Relaxed structures: TiCrB

The amount of Cl in TiCrB was varied, by putting it in place of one B atom (next to 6 Cr and 3 Ti) in cells of 27 and 18 atoms. In each cell the atoms and the lattice relaxed.

Cl substituting for B (next to 6 Cr and 3 Ti) in TiCrB (P-62m), 11.1% Cl, spin-polarized, relaxed in PBE (GPAW):
{"group": "R3m", "cell": {"a": 10.608, "c": 9.361}, "sites": [["B", "3a", 0, 0, 0.5012], ["B", "3a", 0, 0, 0.8318], ["B", "18c", 0.0008, 0.334, 0.3333], ["Cl", "3a", 0, 0, 0.1673], ["Cr", "9b", 0.1675, 0.0837, 0.6662], ["Cr", "9b", 0.1714, 0.0857, 0.9961], ["Cr", "9b", 0.1719, 0.086, 0.3378], ["Ti", "9b", 0.0544, 0.5272, 0.8329], ["Ti", "9b", 0.0623, 0.5312, 0.1673], ["Ti", "9b", 0.0652, 0.5326, 0.4997]]}

Cl substituting for B (next to 6 Cr and 3 Ti) in TiCrB (P-62m), 16.7% Cl, spin-polarized, relaxed in PBE (GPAW):
{"group": "P-62m", "cell": {"a": 6.159, "c": 6.213}, "sites": [["B", "1b", 0, 0, 0.5], ["B", "4h", "1/3", "2/3", 0.2507], ["Cl", "1a", 0, 0, 0], ["Cr", "6i", 0, 0.2571, 0.2544], ["Ti", "3f", 0, 0.5816, 0], ["Ti", "3g", 0, 0.5942, 0.5]]}
